Trigonal Sc9Bi3C2N from first principles

This crystal was built from Sc3InN (Pm-3m) by replacing In by Bi, then replacing 66.7% of the N by C in an ordered pattern.

We optimised the atoms and lattice with plane-wave r2SCAN, keeping the symmetry. For comparison we relaxed it with the hybrid HSE06 and PBEsol.

Computing times, on virtual CPUs of a shared AMD EPYC server
Method | k-points | One run
r2SCAN | 6×6×4 | 78 s on 1 CPU
PBEsol | 6×6×4 | 47 s on 1 CPU
r2SCAN+SOC | 6×6×4 | 4.5 min on 4 CPUs
HSE06 | 6×6×4 | 3 min on 8 CPUs
HSEsol | 6×6×4 | 3 min on 8 CPUs
One run is the wall time to compute the 15-atom cell from scratch, at fixed geometry with those k-points, plus any analysis of its bands, orbitals and charges, which differs between methods.

The formation energy's elemental references include diamond-cubic C. HSE06 tends to make a metal's bands too wide and its moments too large, so a GGA is often nearer to measurement. The density of states is a broadened average over interpolated bands, and can be 20% or more from the value at the Fermi level itself.

Property | Method and value
Formation energy (eV/atom) | r2SCAN gives −0.917, HSE06 gives −0.861, PBEsol gives −0.868
Volume per atom (Å³) | r2SCAN gives 18.66, HSE06 gives 18.54, PBEsol gives 18.15
Bulk modulus (GPa) | PBEsol gives 103
Density of states within 0.4 eV of E_F (states/eV per atom) | r2SCAN gives 0.71, HSE06 gives 0.58, PBEsol gives 0.73
Shear modulus (GPa) | PBEsol gives 70
Debye temperature from elasticity (K) | PBEsol gives 411

It has no band gap in r2SCAN, and the states at the Fermi level are mainly Sc d. It has none in HSE06 or HSEsol either.

At 0 K, PBEsol finds no imaginary vibration at the zone centre.

The crystal is trigonal (P-3m1). Its primitive cell in POSCAR format:
Sc9Bi3C2N
1.0
-4.5361 4.5361 0
0 -4.5361 4.5361
4.5352 4.5352 4.5352
C N Sc Bi
2 1 9 3
Direct
0 0 0.5032
0.6667 0.3333 0.1635
0.3333 0.6667 0.8333
0.3333 0.1667 0.3333
0.6657 0.8328 0.668
0.001 0.5005 0.9986
0.8333 0.1667 0.3333
0.1672 0.8328 0.668
0.4995 0.5005 0.9986
0.8333 0.6667 0.3333
0.1672 0.3343 0.668
0.4995 0.999 0.9986
0 0 0
0.3333 0.6667 0.3333
0.6667 0.3333 0.6667